Relaxed structures: La2Ni2AsP

One point defect at a time was put into La2Ni2AsP: Ni vacancy (next to 3 P); Ni vacancy (next to 3 As). The perfect cell has 24 atoms. Its lattice was held, and the atoms relaxed.

La2Ni2AsP (P-6m2), relaxed in PBEsol (VASP):
{"group": "P-6m2", "cell": {"a": 4.052, "c": 8.107}, "sites": [["As", "1b", 0, 0, 0.5], ["La", "2i", "2/3", "1/3", 0.2442], ["Ni", "1a", 0, 0, 0], ["Ni", "1d", "1/3", "2/3", 0.5], ["P", "1c", "1/3", "2/3", 0]]}

A neutral Ni vacancy (next to 3 P) in La2Ni2AsP (P-6m2), 24-atom cell, relaxed in PBEsol (VASP):
{"group": "P-6m2", "cell": {"a": 8.104, "c": 8.107}, "sites": [["As", "1f", "2/3", "1/3", 0.5], ["As", "3k", 0.1681, 0.3362, 0.5], ["La", "2g", 0, 0, 0.2483], ["La", "6n", 0.5012, 0.0024, 0.2407], ["Ni", "1d", "1/3", "2/3", 0.5], ["Ni", "3j", 0.1682, 0.3365, 0], ["Ni", "3k", 0.3339, 0.167, 0.5], ["P", "1c", "1/3", "2/3", 0], ["P", "3j", 0.3205, 0.1603, 0]]}

A neutral Ni vacancy (next to 3 P) in La2Ni2AsP (P-6m2), 24-atom cell, relaxed in r2SCAN (VASP):
{"group": "P-6m2", "cell": {"a": 8.168, "c": 8.228}, "sites": [["As", "1f", "2/3", "1/3", 0.5], ["As", "3k", 0.1681, 0.3362, 0.5], ["La", "2g", 0, 0, 0.2484], ["La", "6n", 0.5011, 0.0022, 0.2407], ["Ni", "1d", "1/3", "2/3", 0.5], ["Ni", "3j", 0.1684, 0.3369, 0], ["Ni", "3k", 0.3341, 0.167, 0.5], ["P", "1c", "1/3", "2/3", 0], ["P", "3j", 0.3196, 0.1598, 0]]}

A neutral Ni vacancy (next to 3 As) in La2Ni2AsP (P-6m2), 24-atom cell, relaxed in PBEsol (VASP):
{"group": "P-6m2", "cell": {"a": 8.104, "c": 8.107}, "sites": [["As", "1d", "1/3", "2/3", 0.5], ["As", "3k", 0.3327, 0.1664, 0.5], ["La", "2i", "2/3", "1/3", 0.2451], ["La", "6n", 0.1665, 0.3329, 0.2456], ["Ni", "1c", "1/3", "2/3", 0], ["Ni", "3j", 0.3323, 0.1661, 0], ["Ni", "3k", 0.0005, 0.5002, 0.5], ["P", "1a", 0, 0, 0], ["P", "3j", 0.0009, 0.5005, 0]]}

A neutral Ni vacancy (next to 3 As) in La2Ni2AsP (P-6m2), 24-atom cell, relaxed in r2SCAN (VASP):
{"group": "P-6m2", "cell": {"a": 8.168, "c": 8.228}, "sites": [["As", "1d", "1/3", "2/3", 0.5], ["As", "3k", 0.3353, 0.1677, 0.5], ["La", "2i", "2/3", "1/3", 0.245], ["La", "6n", 0.1664, 0.3327, 0.246], ["Ni", "1c", "1/3", "2/3", 0], ["Ni", "3j", 0.332, 0.166, 0], ["Ni", "3k", 0.0012, 0.5006, 0.5], ["P", "1a", 0, 0, 0], ["P", "3j", 0.0012, 0.5006, 0]]}
